Relaxed structures: Nb4VSe8

In Nb4VSe8, one Se atom in 16 (3-fold site) was replaced by P, S or I. All runs used one cell of 26 atoms, in which the atoms and the lattice relaxed.

Nb4VSe8 (P63/mmc), spin-polarized, relaxed in r2SCAN:
{"group": "P6_3/mmc", "cell": {"a": 6.974, "c": 12.82}, "sites": [["Nb", "2b", 0, 0, 0.25], ["Nb", "6h", 0.0145, 0.5072, 0.75], ["Se", "4f", "1/3", "2/3", 0.6171], ["Se", "12k", 0.1675, 0.3349, 0.1216], ["V", "2a", 0, 0, 0]]}

P substituting for Se (3-fold site) in Nb4VSe8 (P63/mmc), 1 in 16, spin-polarized, relaxed in r2SCAN:
{"group": "P3m1", "cell": {"a": 6.983, "c": 12.771}, "sites": [["Nb", "1b", "1/3", "2/3", 0.2487], ["Nb", "1b", "1/3", "2/3", 0.7508], ["Nb", "3d", 0.3078, 0.1539, 0.2475], ["Nb", "3d", 0.3489, 0.1745, 0.7503], ["P", "1a", 0, 0, 0.1251], ["Se", "1a", 0, 0, 0.3864], ["Se", "1c", "2/3", "1/3", 0.6167], ["Se", "1c", "2/3", "1/3", 0.8838], ["Se", "3d", 0.1652, 0.3304, 0.8795], ["Se", "3d", 0.1662, 0.3323, 0.622], ["Se", "3d", 0.5003, 0.0006, 0.377], ["Se", "3d", 0.5006, 0.0013, 0.1202], ["V", "1b", "1/3", "2/3", 0.4994], ["V", "1b", "1/3", "2/3", 0.9996]]}

P substituting for Se (3-fold site) in Nb4VSe8 (P63/mmc), 1 in 16, spin-polarized, relaxed in PBEsol:
{"group": "P3m1", "cell": {"a": 6.866, "c": 12.492}, "sites": [["Nb", "1b", "1/3", "2/3", 0.2483], ["Nb", "1b", "1/3", "2/3", 0.7515], ["Nb", "3d", 0.3151, 0.1576, 0.2471], ["Nb", "3d", 0.3475, 0.1738, 0.7506], ["P", "1a", 0, 0, 0.122], ["Se", "1a", 0, 0, 0.3874], ["Se", "1c", "2/3", "1/3", 0.6132], ["Se", "1c", "2/3", "1/3", 0.8879], ["Se", "3d", 0.1641, 0.3281, 0.8836], ["Se", "3d", 0.1656, 0.3312, 0.6189], ["Se", "3d", 0.5009, 0.0018, 0.3805], ["Se", "3d", 0.5011, 0.0023, 0.1161], ["V", "1b", "1/3", "2/3", 0.4996], ["V", "1b", "1/3", "2/3", 0.9997]]}

S substituting for Se (3-fold site) in Nb4VSe8 (P63/mmc), 1 in 16, spin-polarized, relaxed in r2SCAN:
{"group": "P3m1", "cell": {"a": 6.963, "c": 12.817}, "sites": [["Nb", "1b", "1/3", "2/3", 0.249], ["Nb", "1b", "1/3", "2/3", 0.7501], ["Nb", "3d", 0.3136, 0.1568, 0.2492], ["Nb", "3d", 0.3477, 0.1739, 0.7497], ["S", "1a", 0, 0, 0.1282], ["Se", "1a", 0, 0, 0.385], ["Se", "1c", "2/3", "1/3", 0.6166], ["Se", "1c", "2/3", "1/3", 0.8827], ["Se", "3d", 0.1655, 0.3309, 0.8786], ["Se", "3d", 0.166, 0.3319, 0.6212], ["Se", "3d", 0.501, 0.0021, 0.3771], ["Se", "3d", 0.5012, 0.0023, 0.1206], ["V", "1b", "1/3", "2/3", 0.4994], ["V", "1b", "1/3", "2/3", 0.9997]]}

S substituting for Se (3-fold site) in Nb4VSe8 (P63/mmc), 1 in 16, spin-polarized, relaxed in PBEsol:
{"group": "P3m1", "cell": {"a": 6.849, "c": 12.564}, "sites": [["Nb", "1b", "1/3", "2/3", 0.2491], ["Nb", "1b", "1/3", "2/3", 0.7501], ["Nb", "3d", 0.3163, 0.1581, 0.2492], ["Nb", "3d", 0.3465, 0.1733, 0.7496], ["S", "1a", 0, 0, 0.1255], ["Se", "1a", 0, 0, 0.3881], ["Se", "1c", "2/3", "1/3", 0.613], ["Se", "1c", "2/3", "1/3", 0.8862], ["Se", "3d", 0.165, 0.3299, 0.8816], ["Se", "3d", 0.1655, 0.331, 0.6181], ["Se", "3d", 0.5015, 0.0029, 0.3804], ["Se", "3d", 0.5017, 0.0033, 0.1175], ["V", "1b", "1/3", "2/3", 0.4994], ["V", "1b", "1/3", "2/3", 0.9997]]}

I substituting for Se (3-fold site) in Nb4VSe8 (P63/mmc), 1 in 16, spin-polarized, relaxed in r2SCAN:
{"group": "P3m1", "cell": {"a": 6.992, "c": 12.92}, "sites": [["I", "1a", 0, 0, 0.1021], ["Nb", "1b", "1/3", "2/3", 0.2524], ["Nb", "1b", "1/3", "2/3", 0.7484], ["Nb", "3d", 0.3282, 0.1641, 0.2529], ["Nb", "3d", 0.3476, 0.1738, 0.7493], ["Se", "1a", 0, 0, 0.3804], ["Se", "1c", "2/3", "1/3", 0.6177], ["Se", "1c", "2/3", "1/3", 0.8813], ["Se", "3d", 0.1656, 0.3312, 0.6218], ["Se", "3d", 0.1671, 0.3343, 0.8761], ["Se", "3d", 0.5005, 0.001, 0.1245], ["Se", "3d", 0.5009, 0.0018, 0.3806], ["V", "1b", "1/3", "2/3", 0], ["V", "1b", "1/3", "2/3", 0.5021]]}

I substituting for Se (3-fold site) in Nb4VSe8 (P63/mmc), 1 in 16, spin-polarized, relaxed in PBEsol:
{"group": "P3m1", "cell": {"a": 6.882, "c": 12.658}, "sites": [["I", "1a", 0, 0, 0.0994], ["Nb", "1b", "1/3", "2/3", 0.2522], ["Nb", "1b", "1/3", "2/3", 0.7483], ["Nb", "3d", 0.3269, 0.1634, 0.2529], ["Nb", "3d", 0.3471, 0.1735, 0.7492], ["Se", "1a", 0, 0, 0.3851], ["Se", "1c", "2/3", "1/3", 0.6138], ["Se", "1c", "2/3", "1/3", 0.885], ["Se", "3d", 0.1651, 0.3301, 0.6189], ["Se", "3d", 0.1668, 0.3336, 0.8789], ["Se", "3d", 0.501, 0.0019, 0.1215], ["Se", "3d", 0.5014, 0.0028, 0.3833], ["V", "1b", "1/3", "2/3", 0], ["V", "1b", "1/3", "2/3", 0.5019]]}
